Relaxed structures: Cd2HgZn3Se6

One point defect at a time was put into Cd2HgZn3Se6: Zn interstitial; O interstitial; H interstitial. The perfect cell has 36 atoms. Its lattice was held, and the atoms relaxed.

A neutral Zn interstitial in Cd2HgZn3Se6 (P3m1), 36-atom cell, relaxed in r2SCAN:
37
Lattice="-6.2355 -3.6001 0 0 7.2002 0 0 0 -20.7097" pbc="T T T"
Cd -4.138 2.415 -20.588
Cd -0.004 2.376 -20.588
Zn -2.059 5.989 -20.608
Cd -4.091 -0.038 -19.172
Se -1.902 5.898 -17.891
Se -0.029 2.296 -17.75
Se -4.081 2.478 -17.75
Zn -6.134 1.142 -16.982
Zn -2.049 1.109 -16.973
Zn -4.064 4.82 -16.973
Se -2.03 1.144 -14.537
Se -6.176 1.166 -14.544
Se -4.084 4.786 -14.537
Zn -6.177 -1.235 -13.812
Zn -4.098 2.367 -13.812
Zn -2.016 5.964 -13.765
Se -6.178 -1.237 -11.369
Se -4.097 2.368 -11.369
Se -2.016 5.964 -11.323
Zn -6.161 1.157 -10.629
Zn -2.019 1.182 -10.623
Zn -4.111 4.758 -10.623
Se -6.129 1.138 -8.193
Se -2.014 1.226 -8.186
Se -4.147 4.731 -8.186
Hg -2.021 5.967 -7.318
Hg -6.169 -1.228 -7.027
Hg -4.099 2.356 -7.027
Se -2.034 5.974 -4.637
Se -6.15 -1.213 -4.419
Se -4.103 2.332 -4.419
Cd -1.982 1.106 -3.501
Cd -4.027 4.764 -3.501
Cd -0.037 4.821 -3.464
Se -2.015 1.072 -0.856
Se -4.014 4.809 -0.856
Se -0.135 4.878 -0.825

A neutral Zn interstitial in Cd2HgZn3Se6 (P3m1), 36-atom cell, relaxed in PBEsol:
37
Lattice="-6.1942 -3.5762 0 0 7.1524 0 0 0 -20.5431" pbc="T T T"
Cd -0.032 2.337 -20.415
Cd -4.105 2.436 -20.415
Zn -2.017 5.933 -20.388
Cd -4.076 -0.031 -19.028
Se -1.874 5.85 -17.762
Se -0.043 2.272 -17.629
Se -4.053 2.478 -17.629
Zn -6.069 1.12 -16.872
Zn -2.061 1.089 -16.867
Zn -4.038 4.817 -16.867
Se -2.017 1.137 -14.436
Se -6.133 1.157 -14.441
Se -4.057 4.754 -14.436
Zn -6.136 -1.227 -13.715
Zn -4.07 2.351 -13.715
Zn -2.003 5.925 -13.668
Se -6.138 -1.229 -11.279
Se -4.069 2.354 -11.279
Se -2.003 5.925 -11.233
Zn -6.12 1.149 -10.547
Zn -2.006 1.173 -10.54
Zn -4.084 4.727 -10.54
Se -6.088 1.131 -8.118
Se -2.002 1.215 -8.109
Se -4.118 4.703 -8.109
Hg -2.005 5.926 -7.24
Hg -6.13 -1.22 -6.969
Hg -4.073 2.343 -6.969
Se -2.015 5.932 -4.584
Se -6.109 -1.205 -4.374
Se -4.075 2.317 -4.374
Cd -1.969 1.099 -3.461
Cd -4.001 4.732 -3.461
Cd -0.029 4.785 -3.418
Se -2.03 1.047 -0.833
Se -3.986 4.811 -0.833
Se -0.11 4.832 -0.793

A neutral O interstitial in Cd2HgZn3Se6 (P3m1), 36-atom cell, relaxed in r2SCAN:
37
Lattice="-6.2355 -3.6001 0 0 7.2002 0 0 0 -20.7097" pbc="T T T"
Cd -4.414 2.252 -20.424
Cd -0.257 2.252 -20.424
O -2.819 -1.628 -18.472
Se -1.293 -0.746 -18.01
Se -6.127 -1.042 -17.821
Se -3.966 2.415 -17.821
Zn -4.102 -2.368 -17.21
Zn -5.966 1.263 -16.961
Zn -1.889 1.402 -16.961
Se -3.988 -2.302 -14.728
Se -6.071 1.276 -14.538
Se -1.93 1.305 -14.538
Zn -1.945 -1.123 -13.875
Zn -6.048 -1.134 -13.838
Zn -4.006 2.529 -13.838
Se -6.124 -1.156 -11.383
Se -1.997 -1.153 -11.417
Se -4.063 2.474 -11.383
Zn -1.989 1.241 -10.672
Zn -6.155 1.257 -10.672
Zn -4.057 -2.342 -10.613
Se -4.105 -2.37 -8.17
Se -2.053 1.173 -8.224
Se -0.011 4.836 -8.224
Hg -6.229 -1.171 -7.177
Hg -4.129 2.392 -7.177
Hg -2.042 -1.179 -7.005
Se -4.266 2.296 -4.532
Se -0.145 2.358 -4.532
Se -2.167 -1.251 -4.402
Cd -4.315 -2.492 -3.57
Cd -2.19 1.178 -3.405
Cd -0.075 4.715 -3.405
Se -4.557 -2.631 -0.937
Se -2.334 1.062 -0.78
Se -0.247 4.648 -0.78
Cd -2.482 -1.433 -0.007

A neutral O interstitial in Cd2HgZn3Se6 (P3m1), 36-atom cell, relaxed in PBEsol:
37
Lattice="-6.1942 -3.5762 0 0 7.1524 0 0 0 -20.5431" pbc="T T T"
Cd -4.379 2.239 -20.257
Cd -0.25 2.241 -20.257
O -2.783 -1.607 -18.349
Se -1.248 -0.721 -17.904
Se -6.076 -1.03 -17.678
Se -3.93 2.405 -17.678
Zn -4.061 -2.344 -17.086
Zn -5.925 1.268 -16.823
Zn -1.864 1.387 -16.823
Se -3.963 -2.288 -14.613
Se -6.034 1.267 -14.413
Se -1.92 1.293 -14.413
Zn -1.937 -1.119 -13.763
Zn -6.007 -1.131 -13.729
Zn -3.983 2.516 -13.729
Se -6.085 -1.15 -11.284
Se -1.987 -1.147 -11.317
Se -4.038 2.458 -11.284
Zn -6.114 1.247 -10.586
Zn -1.977 1.234 -10.586
Zn -4.031 -2.327 -10.518
Se -4.093 -2.363 -8.086
Se -2.053 1.157 -8.148
Se -0.024 4.796 -8.148
Hg -4.118 2.363 -7.114
Hg -0.013 2.404 -7.114
Hg -2.045 -1.181 -6.949
Se -4.232 2.278 -4.49
Se -0.143 2.349 -4.49
Se -2.145 -1.239 -4.361
Cd -4.282 -2.472 -3.555
Cd -2.17 1.172 -3.369
Cd -0.07 4.687 -3.369
Se -4.544 -2.624 -0.943
Se -2.313 1.057 -0.766
Se -0.242 4.621 -0.766
Cd -2.48 -1.432 -0.044

A neutral H interstitial in Cd2HgZn3Se6 (P3m1), 36-atom cell, spin-polarized, relaxed in r2SCAN:
37
Lattice="-6.2355 -3.6001 0 0 7.2002 0 0 0 -20.7097" pbc="T T T"
Cd -6.138 -1.288 -20.31
Cd -3.973 2.228 -20.336
Cd -2.01 5.862 -20.31
Se -4.201 2.361 -17.679
Se -0.051 2.355 -17.694
Se -2.121 5.969 -17.694
Zn -2.136 1.169 -16.933
Zn -4.203 4.755 -16.94
Zn -0.04 4.766 -16.94
Se -2.126 1.163 -14.487
Se -4.205 4.766 -14.489
Se -0.051 4.762 -14.489
Zn -4.205 2.363 -13.739
Zn -0.051 2.363 -13.74
Zn -2.128 5.966 -13.74
Se -2.141 -1.224 -11.29
Se -4.214 2.368 -11.283
Se -0.067 2.369 -11.29
Zn -4.221 -2.424 -10.57
Zn -0.068 4.77 -10.57
Zn -2.138 1.17 -10.53
Se -4.223 -2.402 -8.126
Se -2.118 1.158 -8.075
Se -0.088 4.761 -8.126
Hg -4.228 2.375 -7.128
Hg -0.034 2.383 -6.995
Hg -2.137 5.941 -6.994
Se -4.405 2.478 -4.458
Se -2.249 -1.237 -4.367
Se -0.109 2.469 -4.368
Cd -2.299 1.263 -3.677
Cd -4.337 -2.391 -3.267
Cd -0.154 4.854 -3.268
H -0.543 0.249 -1.728
Se -1.753 0.947 -0.985
Se -6.14 1.094 -0.654
Se -4.073 4.673 -0.654

A neutral H interstitial in Cd2HgZn3Se6 (P3m1), 36-atom cell, spin-polarized, relaxed in PBEsol:
37
Lattice="-6.1942 -3.5762 0 0 7.1524 0 0 0 -20.5431" pbc="T T T"
Cd -3.973 2.229 -20.185
Cd -6.122 -1.245 -20.147
Cd -2.039 5.827 -20.147
Se -4.169 2.342 -17.551
Se -0.049 2.339 -17.553
Se -2.106 5.927 -17.553
Zn -2.12 1.159 -16.806
Zn -4.173 4.722 -16.814
Zn -0.037 4.732 -16.814
Se -2.11 1.154 -14.372
Se -4.175 4.732 -14.375
Se -0.047 4.729 -14.375
Zn -4.175 2.346 -13.633
Zn -0.048 2.346 -13.635
Zn -2.111 5.924 -13.635
Se -2.124 -1.217 -11.196
Se -4.185 2.352 -11.189
Se -0.064 2.352 -11.196
Zn -4.191 -2.409 -10.486
Zn -0.064 4.737 -10.486
Zn -2.123 1.162 -10.449
Se -4.196 -2.387 -8.051
Se -0.086 4.731 -8.051
Se -2.101 1.149 -8.006
Hg -4.197 2.359 -7.069
Hg -0.039 2.37 -6.942
Hg -2.127 5.905 -6.943
Se -4.368 2.458 -4.422
Se -2.218 -1.225 -4.333
Se -0.103 2.439 -4.332
Cd -2.28 1.253 -3.626
Cd -4.288 -2.374 -3.255
Cd -0.143 4.806 -3.255
H -0.485 0.214 -1.63
Se -1.731 0.934 -0.978
Se -6.127 1.115 -0.656
Se -4.086 4.652 -0.656
